Relaxed structures: HfSi5C6

Biaxial strain was applied to HfSi5C6 in the (0001) plane. Positive strain is tensile. Indices refer to the conventional cell of the ordered crystal (R3). The atoms and the rest of the lattice relaxed, so that the only stress is the imposed one.

HfSi5C6 (R3), relaxed in r2SCAN (our DFT code):
{"group": "R3", "cell": {"a": 5.53, "c": 15.126}, "sites": [["C", "3a", 0, 0, 0.2053], ["C", "3a", 0, 0, 0.5321], ["C", "3a", 0, 0, 0.876], ["C", "9b", 0.0025, 0.6208, 0.3754], ["Hf", "3a", 0, 0, 0.3476], ["Si", "3a", 0, 0, 0.0011], ["Si", "3a", 0, 0, 0.6634], ["Si", "9b", 0.0015, 0.6522, 0.4994]]}

HfSi5C6 (R3), relaxed in PBEsol (our DFT code):
{"group": "R3", "cell": {"a": 5.53, "c": 15.065}, "sites": [["C", "3a", 0, 0, 0.2059], ["C", "3a", 0, 0, 0.5316], ["C", "3a", 0, 0, 0.8758], ["C", "9b", 0.0027, 0.6207, 0.3751], ["Hf", "3a", 0, 0, 0.3487], ["Si", "3a", 0, 0, 0.001], ["Si", "3a", 0, 0, 0.6628], ["Si", "9b", 0.0014, 0.6523, 0.4997]]}

HfSi5C6 (R3), relaxed in BLYP (VASP):
{"group": "R3", "cell": {"a": 5.597, "c": 15.431}, "sites": [["C", "3a", 0, 0, 0.1235], ["C", "3a", 0, 0, 0.4658], ["C", "3a", 0, 0, 0.796], ["C", "9b", 0.0451, 0.7095, 0.9575], ["Hf", "3a", 0, 0, 0.656], ["Si", "3a", 0, 0, 0.3354], ["Si", "3a", 0, 0, 0.9985], ["Si", "9b", 0.0139, 0.6786, 0.8341]]}

HfSi5C6 (R3), relaxed in rMS-RPBEl (VASP):
{"group": "R3", "cell": {"a": 5.556, "c": 15.19}, "sites": [["C", "3a", 0, 0, 0.1239], ["C", "3a", 0, 0, 0.4675], ["C", "3a", 0, 0, 0.7948], ["C", "9b", 0.0476, 0.7116, 0.9581], ["Hf", "3a", 0, 0, 0.6528], ["Si", "3a", 0, 0, 0.3367], ["Si", "3a", 0, 0, 0.9987], ["Si", "9b", 0.0151, 0.6801, 0.8338]]}

HfSi5C6 (R3), -3% biaxial strain in the (0001) plane, relaxed in r2SCAN (our DFT code):
{"group": "R3", "cell": {"a": 5.364, "c": 15.41}, "sites": [["C", "3a", 0, 0, 0.2026], ["C", "3a", 0, 0, 0.5353], ["C", "3a", 0, 0, 0.8776], ["C", "9b", 0.0032, 0.6257, 0.3776], ["Hf", "3a", 0, 0, 0.3399], ["Si", "3a", 0, 0, 0.0013], ["Si", "3a", 0, 0, 0.6638], ["Si", "9b", 0.0029, 0.6577, 0.4989]]}

HfSi5C6 (R3), -3% biaxial strain in the (0001) plane, relaxed in PBEsol (our DFT code):
{"group": "R3", "cell": {"a": 5.364, "c": 15.387}, "sites": [["C", "3a", 0, 0, 0.2029], ["C", "3a", 0, 0, 0.5352], ["C", "3a", 0, 0, 0.8776], ["C", "9b", 0.0034, 0.626, 0.3776], ["Hf", "3a", 0, 0, 0.3402], ["Si", "3a", 0, 0, 0.0011], ["Si", "3a", 0, 0, 0.6632], ["Si", "9b", 0.0032, 0.6582, 0.499]]}

HfSi5C6 (R3), -3% biaxial strain in the (0001) plane, relaxed in rMS-RPBEl (VASP):
{"group": "R3", "cell": {"a": 5.389, "c": 15.487}, "sites": [["C", "3a", 0, 0, 0.1223], ["C", "3a", 0, 0, 0.4644], ["C", "3a", 0, 0, 0.7975], ["C", "9b", 0.0435, 0.7068, 0.9557], ["Hf", "3a", 0, 0, 0.6605], ["Si", "3a", 0, 0, 0.3363], ["Si", "3a", 0, 0, 0.9986], ["Si", "9b", 0.0114, 0.6749, 0.8344]]}

HfSi5C6 (R3), -1.5% biaxial strain in the (0001) plane, relaxed in r2SCAN (our DFT code):
{"group": "R3", "cell": {"a": 5.447, "c": 15.255}, "sites": [["C", "3a", 0, 0, 0.1233], ["C", "3a", 0, 0, 0.4665], ["C", "3a", 0, 0, 0.7958], ["C", "9b", 0.0468, 0.7107, 0.9569], ["Hf", "3a", 0, 0, 0.6559], ["Si", "3a", 0, 0, 0.3364], ["Si", "3a", 0, 0, 0.9989], ["Si", "9b", 0.0139, 0.6785, 0.8342]]}

HfSi5C6 (R3), -1.5% biaxial strain in the (0001) plane, relaxed in PBEsol (our DFT code):
{"group": "R3", "cell": {"a": 5.447, "c": 15.211}, "sites": [["C", "3a", 0, 0, 0.2048], ["C", "3a", 0, 0, 0.5331], ["C", "3a", 0, 0, 0.8766], ["C", "9b", 0.0029, 0.6225, 0.3763], ["Hf", "3a", 0, 0, 0.3448], ["Si", "3a", 0, 0, 0.0009], ["Si", "3a", 0, 0, 0.6629], ["Si", "9b", 0.0022, 0.6551, 0.4993]]}

HfSi5C6 (R3), -1.5% biaxial strain in the (0001) plane, relaxed in rMS-RPBEl (VASP):
{"group": "R3", "cell": {"a": 5.472, "c": 15.327}, "sites": [["C", "3a", 0, 0, 0.2041], ["C", "3a", 0, 0, 0.5339], ["C", "3a", 0, 0, 0.8768], ["C", "9b", 0.0029, 0.6235, 0.3764], ["Hf", "3a", 0, 0, 0.3436], ["Si", "3a", 0, 0, 0.0013], ["Si", "3a", 0, 0, 0.6635], ["Si", "9b", 0.0024, 0.6557, 0.4992]]}

HfSi5C6 (R3), +1.5% biaxial strain in the (0001) plane, relaxed in r2SCAN (our DFT code):
{"group": "R3", "cell": {"a": 5.613, "c": 15.016}, "sites": [["C", "3a", 0, 0, 0.1245], ["C", "3a", 0, 0, 0.4689], ["C", "3a", 0, 0, 0.794], ["C", "9b", 0.0491, 0.7135, 0.9588], ["Hf", "3a", 0, 0, 0.6494], ["Si", "3a", 0, 0, 0.3368], ["Si", "3a", 0, 0, 0.9988], ["Si", "9b", 0.0179, 0.6836, 0.8337]]}

HfSi5C6 (R3), +1.5% biaxial strain in the (0001) plane, relaxed in PBEsol (our DFT code):
{"group": "R3", "cell": {"a": 5.613, "c": 14.941}, "sites": [["C", "3a", 0, 0, 0.1248], ["C", "3a", 0, 0, 0.4696], ["C", "3a", 0, 0, 0.7935], ["C", "9b", 0.0492, 0.7134, 0.9592], ["Hf", "3a", 0, 0, 0.6481], ["Si", "3a", 0, 0, 0.3373], ["Si", "3a", 0, 0, 0.9987], ["Si", "9b", 0.0178, 0.6836, 0.8334]]}

HfSi5C6 (R3), +1.5% biaxial strain in the (0001) plane, relaxed in rMS-RPBEl (VASP):
{"group": "R3", "cell": {"a": 5.639, "c": 15.073}, "sites": [["C", "3a", 0, 0, 0.2059], ["C", "3a", 0, 0, 0.5315], ["C", "3a", 0, 0, 0.8756], ["C", "9b", 0.0025, 0.6209, 0.3743], ["Hf", "3a", 0, 0, 0.3502], ["Si", "3a", 0, 0, 0.0015], ["Si", "3a", 0, 0, 0.6633], ["Si", "9b", 0.0012, 0.6509, 0.4997]]}

HfSi5C6 (R3), +3% biaxial strain in the (0001) plane, relaxed in r2SCAN (our DFT code):
{"group": "R3", "cell": {"a": 5.696, "c": 14.922}, "sites": [["C", "3a", 0, 0, 0.1249], ["C", "3a", 0, 0, 0.4696], ["C", "3a", 0, 0, 0.7935], ["C", "9b", 0.0495, 0.7139, 0.9596], ["Hf", "3a", 0, 0, 0.6469], ["Si", "3a", 0, 0, 0.3369], ["Si", "3a", 0, 0, 0.9986], ["Si", "9b", 0.02, 0.6861, 0.8336]]}

HfSi5C6 (R3), +3% biaxial strain in the (0001) plane, relaxed in PBEsol (our DFT code):
{"group": "R3", "cell": {"a": 5.696, "c": 14.836}, "sites": [["C", "3a", 0, 0, 0.2068], ["C", "3a", 0, 0, 0.5297], ["C", "3a", 0, 0, 0.8747], ["C", "9b", 0.0024, 0.6198, 0.3732], ["Hf", "3a", 0, 0, 0.3545], ["Si", "3a", 0, 0, 0.0016], ["Si", "3a", 0, 0, 0.6627], ["Si", "9b", 0.0003, 0.6473, 0.5001]]}

HfSi5C6 (R3), +3% biaxial strain in the (0001) plane, relaxed in BLYP (VASP):
{"group": "R3", "cell": {"a": 5.765, "c": 15.233}, "sites": [["C", "3a", 0, 0, 0.1243], ["C", "3a", 0, 0, 0.4674], ["C", "3a", 0, 0, 0.7944], ["C", "9b", 0.0464, 0.711, 0.959], ["Hf", "3a", 0, 0, 0.6509], ["Si", "3a", 0, 0, 0.3359], ["Si", "3a", 0, 0, 0.9984], ["Si", "9b", 0.0176, 0.6831, 0.8339]]}

HfSi5C6 (R3), +3% biaxial strain in the (0001) plane, relaxed in rMS-RPBEl (VASP):
{"group": "R3", "cell": {"a": 5.722, "c": 14.971}, "sites": [["C", "3a", 0, 0, 0.1249], ["C", "3a", 0, 0, 0.4693], ["C", "3a", 0, 0, 0.7936], ["C", "9b", 0.0485, 0.7128, 0.9598], ["Hf", "3a", 0, 0, 0.6473], ["Si", "3a", 0, 0, 0.3368], ["Si", "3a", 0, 0, 0.9983], ["Si", "9b", 0.0188, 0.6848, 0.8334]]}

HfSi5C6 (R3), +3% biaxial strain in the (0001) plane, other dimensions held, relaxed in r2SCAN (our DFT code):
{"group": "R3", "cell": {"a": 5.696, "c": 15.126}, "sites": [["C", "3a", 0, 0, 0.1245], ["C", "3a", 0, 0, 0.4685], ["C", "3a", 0, 0, 0.794], ["C", "9b", 0.048, 0.7125, 0.959], ["Hf", "3a", 0, 0, 0.6495], ["Si", "3a", 0, 0, 0.3363], ["Si", "3a", 0, 0, 0.9986], ["Si", "9b", 0.0183, 0.6841, 0.8339]]}

HfSi5C6 (R3), +3% biaxial strain in the (0001) plane, other dimensions held, relaxed in PBEsol (our DFT code):
{"group": "R3", "cell": {"a": 5.696, "c": 15.064}, "sites": [["C", "3a", 0, 0, 0.2064], ["C", "3a", 0, 0, 0.531], ["C", "3a", 0, 0, 0.8752], ["C", "9b", 0.0023, 0.6211, 0.374], ["Hf", "3a", 0, 0, 0.3516], ["Si", "3a", 0, 0, 0.0014], ["Si", "3a", 0, 0, 0.6633], ["Si", "9b", 0.0008, 0.6495, 0.4998]]}

HfSi5C6 (R3), +3% biaxial strain in the (0001) plane, other dimensions held, relaxed in rMS-RPBEl (VASP):
{"group": "R3", "cell": {"a": 5.722, "c": 15.191}, "sites": [["C", "3a", 0, 0, 0.1244], ["C", "3a", 0, 0, 0.468], ["C", "3a", 0, 0, 0.7942], ["C", "9b", 0.0469, 0.7113, 0.9592], ["Hf", "3a", 0, 0, 0.6501], ["Si", "3a", 0, 0, 0.3362], ["Si", "3a", 0, 0, 0.9984], ["Si", "9b", 0.0171, 0.6826, 0.8337]]}
